Relaxed structures: Ti8Sn

One point defect at a time was put into Ti8Sn: Ti vacancy (next to 2 Sn and 10 Ti); Sn-on-Ti antisite (next to 1 Sn and 11 Ti). The perfect cell has 27 atoms. Its lattice was held, and the atoms relaxed.

A neutral Ti vacancy (next to 2 Sn and 10 Ti) in Ti8Sn (I4/mmm), 27-atom cell, relaxed in r2SCAN:
{"group": "Fmm2", "cell": {"a": 11.908, "b": 12.654, "c": 12.654}, "sites": [["Sn", "4a", 0, 0, 0.0064], ["Sn", "8d", 0.1675, 0, 0.4963], ["Ti", "4a", 0, 0, 0.6686], ["Ti", "8c", 0, 0.1667, 0.8335], ["Ti", "8c", 0, 0.1692, 0.4999], ["Ti", "8c", 0, 0.1844, 0.163], ["Ti", "8d", 0.1621, 0, 0.8296], ["Ti", "8d", 0.1695, 0, 0.1728], ["Ti", "16e", 0.1653, 0.1737, 0.3301], ["Ti", "16e", 0.1672, 0.171, 0.0009], ["Ti", "16e", 0.1709, 0.162, 0.6704]]}

A neutral Ti vacancy (next to 2 Sn and 10 Ti) in Ti8Sn (I4/mmm), 27-atom cell, relaxed in PBEsol:
{"group": "Fmm2", "cell": {"a": 11.714, "b": 12.546, "c": 12.546}, "sites": [["Sn", "4a", 0, 0, 0.0063], ["Sn", "8d", 0.1659, 0, 0.4956], ["Ti", "4a", 0, 0, 0.6681], ["Ti", "8c", 0, 0.1665, 0.8343], ["Ti", "8c", 0, 0.1707, 0.5001], ["Ti", "8c", 0, 0.1823, 0.163], ["Ti", "8d", 0.1623, 0, 0.8296], ["Ti", "8d", 0.1696, 0, 0.1731], ["Ti", "16e", 0.165, 0.1727, 0.3305], ["Ti", "16e", 0.1679, 0.1703, 0.0005], ["Ti", "16e", 0.17, 0.1627, 0.6703]]}

A neutral Sn-on-Ti antisite (next to 1 Sn and 11 Ti) in Ti8Sn (I4/mmm), 27-atom cell, relaxed in r2SCAN:
{"group": "Imm2", "cell": {"a": 8.948, "b": 11.908, "c": 8.948}, "sites": [["Sn", "2a", 0, 0, 0.011], ["Sn", "2a", 0, 0, 0.6535], ["Sn", "4d", 0, 0.3332, 0.9998], ["Ti", "2a", 0, 0, 0.3308], ["Ti", "4c", 0.1618, 0.5, 0.5037], ["Ti", "4c", 0.1681, 0.5, 0.169], ["Ti", "4c", 0.1696, 0.5, 0.8275], ["Ti", "4d", 0, 0.3345, 0.3393], ["Ti", "4d", 0, 0.3361, 0.6639], ["Ti", "8e", 0.1655, 0.1687, 0.4951], ["Ti", "8e", 0.1699, 0.1644, 0.8326], ["Ti", "8e", 0.1711, 0.1693, 0.1719]]}

A neutral Sn-on-Ti antisite (next to 1 Sn and 11 Ti) in Ti8Sn (I4/mmm), 27-atom cell, relaxed in PBEsol:
{"group": "Imm2", "cell": {"a": 8.872, "b": 11.714, "c": 8.872}, "sites": [["Sn", "2a", 0, 0, 0.0104], ["Sn", "2a", 0, 0, 0.6533], ["Sn", "4d", 0, 0.3332, 0.9998], ["Ti", "2a", 0, 0, 0.3308], ["Ti", "4c", 0.1626, 0.5, 0.5033], ["Ti", "4c", 0.1686, 0.5, 0.1691], ["Ti", "4c", 0.1705, 0.5, 0.8276], ["Ti", "4d", 0, 0.3347, 0.3386], ["Ti", "4d", 0, 0.3369, 0.6644], ["Ti", "8e", 0.1657, 0.1698, 0.4953], ["Ti", "8e", 0.1699, 0.1641, 0.8325], ["Ti", "8e", 0.171, 0.1692, 0.1722]]}
